Computed properties of VSn2S6 (R-3)

This crystal was derived from NbSn2S6 (R-3; itself made from SnS2 by substitution) by replacing Nb by V.

How was it computed?
r2SCAN+rVV10: meta-GGA DFT (our DFT code), gave the structure
HSE06: hybrid DFT (our DFT code), at the r2SCAN+rVV10 geometry
rVV10: plane-wave DFT (our DFT code), relaxed for itself

Computing times, on virtual CPUs of a shared AMD EPYC server
Method | k-points | One run
r2SCAN+rVV10 (our DFT code) | 6×6×6 | 53 s on 1 CPU
r2SCAN+rVV10 (VASP) | 6×6×6 | not given
rVV10 (our DFT code) | 6×6×6 | 28 s on 1 CPU
HSE06 (our DFT code) | 6×6×6 | 1.9 min on 6 CPUs
RPA@r2SCAN (VASP) | n/a | not given
PBEsol+DMFT (w2dynamics) | 8×8×8 | not given
One run is the wall time to compute the 9-atom cell from scratch, at fixed geometry with those k-points, plus any analysis of its bands, orbitals and charges, which differs between methods. The RPA's time for a cell covers about twenty starts of its program, on the primitive cell and several k-meshes, which count as one run. DMFT's k-points and times are for primitive cells, which can have fewer atoms, and one run covers its bands and all the iterations of its loop.

Bulk VSn2S6 was computed without spin, since parallel spins gain little or nothing in it. At its relaxed geometry under rVV10, an antiparallel start keeps its moments and ends about 10 meV per magnetic atom lower, which may be the k-mesh's error, so whether it is magnetic is left open. The formation energy's elemental references include the S8 molecule. HSE06 tends to make a metal's bands too wide and its moments too large, so a GGA is often nearer to measurement. The density of states is a broadened average over interpolated bands, and can be 20% or more from the value at the Fermi level itself.

What does the calculation predict?
Property | r2SCAN+rVV10 | HSE06 | rVV10
Formation energy (eV/atom) | −0.673 | n/a | −0.592
Volume per atom (Å³) | 21.44 | n/a | 21.79
Bulk modulus (GPa) | n/a | n/a | 41
Density of states at E_F (states/eV per atom) | 0.36 | 0.25 | 0.47
Shear modulus (GPa) | n/a | n/a | 20

It has no band gap in r2SCAN+rVV10, and the states at the Fermi level are mainly V d. It has none in HSE06 either. Dynamical mean-field theory (PBEsol+DMFT in w2dynamics; U = 4.9 eV and J = 0.64 eV on V d; a static U of 3 eV on S p) describes the paramagnet at 600 K. Such results depend on U and J, and some true Mott insulators stay metals. The paramagnet is a Fermi liquid. It has a mass enhancement of 1.4 and no large unscreened d moment.

What is known of its stability?
At 0 K, rVV10 finds it unstable, with imaginary vibration at the zone centre (down to 149i cm⁻¹). The RPA's numerical error is about 5 meV per atom in a crystal with a clear gap and 15 in one without, or at times three times that, so it doesn't resolve smaller differences. In RPA@r2SCAN (VASP), at the r2SCAN+rVV10 geometry, this crystal's formation energy from the elements is −0.667 eV/atom.

Where are the atoms?
data_VSn2S6
_symmetry_space_group_name_H-M 'R-3'
_symmetry_Int_Tables_number 148
_cell_length_a 6.232
_cell_length_b 6.232
_cell_length_c 17.216
_cell_angle_alpha 90
_cell_angle_beta 90
_cell_angle_gamma 120
loop_
_atom_site_label
_atom_site_fract_x
_atom_site_fract_y
_atom_site_fract_z
S1 0.3575 0.0232 0.252
V1 0 0 0
Sn1 0 0 0.3328